Relaxed structures: SnGeTe2

In SnGeTe2, every Te atom was replaced by S or Se. Each began in the structure of SnGeTe2, and the atoms and the lattice relaxed within its symmetry.

SnGeTe2 (R-3m), unstable to distortion according to a learned potential, relaxed in PBE (GPAW):
{"group": "R-3m", "cell": {"a": 4.375, "c": 21.526}, "sites": [["Ge", "3a", 0, 0, 0], ["Sn", "3b", 0, 0, 0.5], ["Te", "6c", 0, 0, 0.2561]]}

SnGeS2 (R-3m), unstable to distortion according to a learned potential, relaxed in PBE (GPAW):
{"group": "R-3m", "cell": {"a": 3.976, "c": 19.587}, "sites": [["Ge", "3a", 0, 0, 0], ["S", "6c", 0, 0, 0.2561], ["Sn", "3b", 0, 0, 0.5]]}

SnGeSe2 (R-3m), unstable to distortion according to a learned potential, relaxed in PBE (GPAW):
{"group": "R-3m", "cell": {"a": 4.133, "c": 20.332}, "sites": [["Ge", "3a", 0, 0, 0], ["Se", "6c", 0, 0, 0.2559], ["Sn", "3b", 0, 0, 0.5]]}
